Relaxed structures: Zr4TiC5

Films of Zr4TiC5 with (100) faces were cut to different thicknesses. Each has the bulk's composition, and bare surfaces. Indices refer to the conventional cell of the ordered crystal (C2/m). On the cubic axes of the simpler crystal in which Ti and Zr aren't told apart, (100) is of the type {211}. The in-plane lattice was held at the bulk's, and all atoms relaxed.

The (100) surface of Zr4TiC5 (C2/m), 4.7 Å film, relaxed in PBE (Quantum ESPRESSO):
10
Lattice="8.0354 0 0 0 3.2849 0 0 0 16.8079" pbc="T T F"
Zr 0.151 0 6.729
C 3.934 0 6.762
Zr 5.196 1.642 7.357
C 1.289 1.642 7.498
Ti 2.675 0 8.404
C 6.693 0 8.404
C 4.061 1.642 9.31
Zr 0.154 1.642 9.451
C 1.416 0 10.046
Zr 5.199 0 10.079

The (100) surface of Zr4TiC5 (C2/m), 9.5 Å film, relaxed in PBE (Quantum ESPRESSO):
20
Lattice="8.0354 0 0 0 3.2849 0 0 0 21.547" pbc="T T F"
Zr 0.24 0 6.659
C 3.923 0 6.84
C 1.33 1.642 7.457
Zr 5.199 1.642 7.457
C 6.759 0 8.238
Ti 2.737 0 8.436
C 3.964 1.642 9.314
Zr 0.017 1.642 9.359
C 1.359 0 10.315
Zr 5.343 0 10.335
Zr 2.682 1.642 11.212
C 6.666 1.642 11.232
C 4.061 0 12.233
Zr 8.008 0 12.188
Ti 5.288 1.642 13.111
C 1.266 1.642 13.309
Zr 2.826 0 14.09
C 6.695 0 14.09
C 4.102 1.642 14.707
Zr 7.785 1.642 14.888

The (100) surface of Zr4TiC5 (C2/m), 14.2 Å film, relaxed in PBE (Quantum ESPRESSO):
30
Lattice="8.0354 0 0 0 3.2849 0 0 0 26.2861" pbc="T T F"
Zr 0.245 0 6.663
C 3.928 0 6.835
C 1.336 1.642 7.455
Zr 5.209 1.642 7.462
C 6.758 0 8.235
Ti 2.746 0 8.443
C 3.979 1.642 9.308
Zr 0.031 1.642 9.373
C 1.359 0 10.285
Zr 5.347 0 10.343
Zr 2.697 1.642 11.245
C 6.65 1.642 11.26
C 4.08 0 12.231
Zr 8.014 0 12.209
C 1.332 1.642 13.143
Ti 5.35 1.642 13.143
Zr 2.686 0 14.077
C 6.62 0 14.055
C 4.049 1.642 15.026
Zr 8.003 1.642 15.041
Zr 5.352 0 15.943
C 1.305 0 16.001
Zr 2.634 1.642 16.913
C 6.72 1.642 16.978
Ti 7.954 0 17.843
C 3.942 0 18.051
C 1.329 1.642 18.831
Zr 5.491 1.642 18.824
C 6.772 0 19.451
Zr 2.419 0 19.623

The (100) surface of Zr4TiC5 (C2/m), 19.0 Å film, relaxed in PBE (Quantum ESPRESSO):
40
Lattice="8.0354 0 0 0 3.2849 0 0 0 31.0252" pbc="T T F"
Zr 0.253 0 6.663
C 3.935 0 6.836
C 1.343 1.642 7.455
Zr 5.213 1.642 7.462
C 6.765 0 8.231
Ti 2.754 0 8.441
C 3.984 1.642 9.308
Zr 0.035 1.642 9.373
C 1.364 0 10.288
Zr 5.35 0 10.351
Zr 2.702 1.642 11.251
C 6.66 1.642 11.25
C 4.082 0 12.227
Zr 8.02 0 12.213
C 1.333 1.642 13.146
Ti 5.349 1.642 13.163
C 6.632 0 14.046
Zr 2.696 0 14.092
C 4.055 1.642 14.992
Zr 8.008 1.642 15.047
C 1.284 0 16.033
Zr 5.367 0 15.978
Zr 2.643 1.642 16.933
C 6.743 1.642 16.979
C 4.006 0 17.879
Ti 8.026 0 17.862
C 1.258 1.642 18.798
Zr 5.354 1.642 18.812
Zr 2.637 0 19.775
C 6.715 0 19.775
C 3.975 1.642 20.737
Zr 8.024 1.642 20.674
C 1.355 0 21.717
Zr 5.304 0 21.652
Ti 2.586 1.642 22.584
C 6.61 1.642 22.794
Zr 0.127 0 23.563
C 3.997 0 23.57
C 1.405 1.642 24.189
Zr 5.086 1.642 24.363
